Relaxed structures: Co2Si

One point defect at a time was put into Co2Si: Co-on-Si antisite; Co vacancy (site 1 of 2); B interstitial. The perfect cell has 24 atoms. Its lattice was held, and the atoms relaxed.

A neutral Co-on-Si antisite in Co2Si (Pnma), 24-atom cell, spin-polarized, relaxed in PBE:
24
Lattice="-4.8819 3.7118 0 4.8819 3.7118 0 0 -3.7118 -7.0406" pbc="T T T"
Co -1.612 0.928 -6.611
Co 3.293 0.928 -6.584
Co -3.942 0.928 -6.283
Si 0.988 0.928 -6.301
Co -0.194 -0.89 -5.476
Co -0.194 2.745 -5.476
Co 2.241 -0.956 -5.088
Co 2.241 2.811 -5.088
Si 3.447 0.928 -4.28
Si -1.484 0.928 -4.249
Co 0.844 0.928 -3.973
Co 0.855 4.64 -3.948
Co -0.848 -0.931 -3.07
Co -0.848 2.787 -3.07
Si -3.417 2.786 -2.775
Si 1.465 2.782 -2.775
Co -2.264 0.928 -1.979
Co -2.256 4.64 -1.994
Co 0.19 0.928 -1.566
Co 0.171 4.64 -1.525
Si -0.948 2.766 -0.736
Si 3.934 2.802 -0.736
Co -3.272 2.764 -0.454
Co 1.61 2.804 -0.454

A neutral Co vacancy (site 1 of 2) in Co2Si (Pnma), 24-atom cell, spin-polarized, relaxed in PBE:
23
Lattice="-4.8819 3.7118 0 4.8819 3.7118 0 0 -3.7118 -7.0406" pbc="T T T"
Co -1.585 0.919 -6.575
Co 3.297 0.937 -6.575
Si -3.902 0.92 -6.309
Si 0.98 0.936 -6.309
Co -0.173 -0.928 -5.503
Co -0.176 2.784 -5.449
Co 2.28 -0.928 -5.082
Co 2.292 2.784 -5.025
Si 3.496 0.827 -4.187
Si -1.386 1.029 -4.187
Co 0.903 0.897 -3.99
Co -3.979 0.959 -3.99
Co -0.852 -0.928 -3.062
Si -3.439 2.784 -2.765
Si 1.305 2.784 -2.808
Co -2.285 0.915 -2
Co 2.597 0.941 -2
Co 0.147 0.923 -1.559
Co 0.147 4.645 -1.559
Si -0.989 2.784 -0.828
Si 3.869 2.784 -0.72
Co -3.244 2.784 -0.456
Co 1.544 2.784 -0.485

A neutral B interstitial in Co2Si (Pnma), 24-atom cell, spin-polarized, relaxed in PBE:
25
Lattice="-4.8819 3.7118 0 4.8819 3.7118 0 0 -3.7118 -7.0406" pbc="T T T"
Co 3.294 0.918 -6.681
Co -1.645 0.918 -6.562
Si -3.943 0.918 -6.338
Si 1.061 0.918 -6.176
Co -0.199 -0.929 -5.531
Co -0.199 2.765 -5.532
Co 2.224 -0.974 -5.055
Co 2.224 2.808 -5.054
Si 3.267 0.917 -4.511
Si -1.423 0.916 -4.308
Co -3.996 0.917 -4.026
Co 0.846 0.917 -3.933
Co -0.849 -0.92 -3.067
Co -0.85 2.751 -3.067
B -0.611 4.627 -2.872
Si -3.413 2.773 -2.758
Si 1.468 2.773 -2.758
Co -2.244 0.917 -2.035
Co -2.267 4.629 -1.925
Co 0.18 0.917 -1.539
Co 0.281 4.632 -1.305
Si -0.981 2.774 -0.722
Si 3.898 2.774 -0.721
Co -3.267 2.781 -0.451
Co 1.613 2.767 -0.451
